Relaxed structures: MgCdHg2Te4

In MgCdHg2Te4, one Hg atom in 8 was replaced by Zn or Ga. All runs used one cell of 32 atoms, in which the atoms and the lattice relaxed.

Zn substituting for Hg in MgCdHg2Te4 (I-42m), 1 in 8, relaxed in r2SCAN:
{"group": "I-4", "cell": {"a": 9.225, "c": 25.964}, "sites": [["Cd", "8g", 0.2458, 0.746, 0.6263], ["Hg", "2a", 0, 0, 0], ["Hg", "2b", 0, 0, 0.5], ["Hg", "2c", 0, 0.5, 0.25], ["Hg", "4e", 0, 0, 0.2503], ["Hg", "4f", 0, 0.5, 0.0032], ["Mg", "8g", 0.2463, 0.2526, 0.6262], ["Te", "8g", 0.0019, 0.7534, 0.4344], ["Te", "8g", 0.0026, 0.2498, 0.1863], ["Te", "8g", 0.003, 0.2624, 0.6907], ["Te", "8g", 0.0032, 0.7474, 0.9374], ["Zn", "2d", 0, 0.5, 0.75]]}

Zn substituting for Hg in MgCdHg2Te4 (I-42m), 1 in 8, relaxed in PBEsol:
{"group": "I-4", "cell": {"a": 9.148, "c": 25.751}, "sites": [["Cd", "8g", 0.2457, 0.746, 0.6263], ["Hg", "2a", 0, 0, 0], ["Hg", "2b", 0, 0, 0.5], ["Hg", "2c", 0, 0.5, 0.25], ["Hg", "4e", 0, 0, 0.2501], ["Hg", "4f", 0, 0.5, 0.0031], ["Mg", "8g", 0.2461, 0.2524, 0.6261], ["Te", "8g", 0.0005, 0.7532, 0.4347], ["Te", "8g", 0.0014, 0.2501, 0.1864], ["Te", "8g", 0.0016, 0.2619, 0.691], ["Te", "8g", 0.002, 0.7475, 0.9377], ["Zn", "2d", 0, 0.5, 0.75]]}

Ga substituting for Hg in MgCdHg2Te4 (I-42m), 1 in 8, relaxed in r2SCAN:
{"group": "I-4", "cell": {"a": 9.292, "c": 25.877}, "sites": [["Cd", "8g", 0.2442, 0.2509, 0.8749], ["Ga", "2d", 0, 0.5, 0.75], ["Hg", "2a", 0, 0, 0], ["Hg", "2b", 0, 0, 0.5], ["Hg", "2c", 0, 0.5, 0.25], ["Hg", "4e", 0, 0, 0.2486], ["Hg", "4f", 0, 0.5, 0.005], ["Mg", "8g", 0.246, 0.7477, 0.8743], ["Te", "8g", 0.0015, 0.2609, 0.6904], ["Te", "8g", 0.0021, 0.7551, 0.4337], ["Te", "8g", 0.0027, 0.251, 0.1859], ["Te", "8g", 0.0037, 0.7464, 0.938]]}

Ga substituting for Hg in MgCdHg2Te4 (I-42m), 1 in 8, relaxed in PBEsol:
{"group": "I-4", "cell": {"a": 9.207, "c": 25.707}, "sites": [["Cd", "8g", 0.2444, 0.2512, 0.8748], ["Ga", "2d", 0, 0.5, 0.75], ["Hg", "2a", 0, 0, 0], ["Hg", "2b", 0, 0, 0.5], ["Hg", "2c", 0, 0.5, 0.25], ["Hg", "4e", 0, 0, 0.2483], ["Hg", "4f", 0, 0.5, 0.0046], ["Mg", "8g", 0.2465, 0.7478, 0.8744], ["Te", "8g", 0.0003, 0.259, 0.6904], ["Te", "8g", 0.0006, 0.7547, 0.4342], ["Te", "8g", 0.0014, 0.2512, 0.1861], ["Te", "8g", 0.0025, 0.7465, 0.9383]]}
